Tetragonal Na2AuPO4 from first principles

Na2AuPO4 was modelled from Na2AgPO4 (I-42m) by replacing Ag by Au.

The DFT code relaxed the cell in r2SCAN, with the DFT code's soft PAW datasets, plane waves to 500 eV, Gaussian smearing of 0.02 eV. That geometry also served for the hybrid HSE06 and the hybrid r2SCAN0+SOC. A copy was also relaxed with PBEsol.

Computing times, on virtual CPUs of a shared Intel Xeon server
Method | k-points | One run
r2SCAN | 8×8×8 | 2.9 min on 1 CPU
PBEsol | 8×8×8 | 2.1 min on 1 CPU
r2SCAN+D3(BJ)-ATM | 8×8×8 | 2.2 min on 1 CPU
HSE06 | 4×4×4 | 2.8 min on 1 CPU
r2SCAN0+SOC | 4×4×4 | 12 min on 4 CPUs
One run is the wall time to compute the 8-atom cell from scratch, at fixed geometry with those k-points, plus any analysis of its bands, orbitals and charges, which differs between methods.

A machine-learned potential finds that this structure, once disturbed, distorts and gains at least 42 meV per atom. The formation energy's elemental references include orthorhombic P. r2SCAN0 is a global hybrid on r2SCAN. r2SCAN0 typically makes a semiconductor's gap 0.7 eV too wide.

Property | Method and value
Band gap (eV) | r2SCAN gives 0.81, HSE06 gives 1.98, PBEsol gives 0.43, r2SCAN0+SOC gives 2.80
Formation energy (eV/atom) | r2SCAN gives −1.796, PBEsol gives −1.663
Volume per atom (Å³) | r2SCAN gives 13.72, PBEsol gives 13.71
Harmonic-mean electron mass (m_e) | r2SCAN gives 0.459, PBEsol gives 0.449
Harmonic-mean hole mass (m_e) | r2SCAN gives 1.61, PBEsol gives 1.63
Mean electronic permittivity | r2SCAN gives 3.38
Highest TO phonon at Γ (cm⁻¹) | r2SCAN gives 984, PBEsol gives 963

In r2SCAN the gap is indirect; the valence edge is mainly Au d and O p.

At 0 K, r2SCAN finds it unstable, with imaginary vibration at the zone centre (down to 89i cm⁻¹).

{"space_group": "I-42m (No. 121)", "abc_angstrom": [4.864, 4.864, 9.277], "angles": [90, 90, 90], "sites": [["O", "8i", 0.3193, 0.3193, 0.0994], ["Na", "4d", 0, 0.5, 0.25], ["P", "2b", 0, 0, 0.5], ["Au", "2a", 0, 0, 0]]}

Na has 4 O at 2.27 Å; P has 4 O at 1.55 Å; Au has 4 O at 2.38 Å.